Computed properties of K2AgCoF6 (Fm-3m)

K2AgCoF6 was modelled from K2AgFeF6 (Fm-3m) by replacing Fe by Co.

VASP relaxed the cell in PBE, with PBE PAW potentials (F, K_sv, Co, Ag), a 520 eV cutoff, Gaussian smearing of 0.1 eV. A copy was also relaxed with the machine-learned potential SevenNet-0.

Computing times, on virtual CPUs of a shared server
Method | k-points | One run
PBE (VASP) | 6×6×6 | 4 min on 1 CPU
SevenNet-0 | n/a | under 1 s on 1 CPU
One run is the wall time to compute the 10-atom cell from scratch, at fixed geometry with those k-points, plus any analysis of its bands, orbitals and charges, which differs between methods.

The density of states is a broadened average over interpolated bands, and can be 20% or more from the value at the Fermi level itself. PBE often misses the gap of magnetic compounds like this one. The spins were started parallel, and another order may lie lower.

The crystal is cubic (Fm-3m). Its primitive cell in JSON:
{"lattice_angstrom": [[4.9436, 1.7478, 3.0273], [4.9436, -3.4957, 0.0], [4.9436, 1.7478, -3.0273]], "species": ["F", "F", "F", "F", "F", "F", "K", "K", "Co", "Ag"], "fractional": [[0.7716, 0.2284, 0.2284], [0.2284, 0.2284, 0.7716], [0.2284, 0.7716, 0.7716], [0.2284, 0.7716, 0.2284], [0.7716, 0.2284, 0.7716], [0.7716, 0.7716, 0.2284], [0.75, 0.75, 0.75], [0.25, 0.25, 0.25], [0.0, 0.0, 0.0], [0.5, 0.5, 0.5]]}

At 0 K, SevenNet-0 finds it unstable, with imaginary vibration at the zone centre (down to 68i cm⁻¹).

Formation energy (eV/atom): PBE gives −2.078
Spin moment per atom (μB): PBE gives 0.30
Volume per atom (Å³): PBE gives 15.69, SevenNet-0 gives 15.22
Bulk modulus (GPa): SevenNet-0 gives 42
Density of states at E_F (states/eV per atom): PBE gives 0.99

It has no band gap in PBE, and the states at the Fermi level are mainly Co d.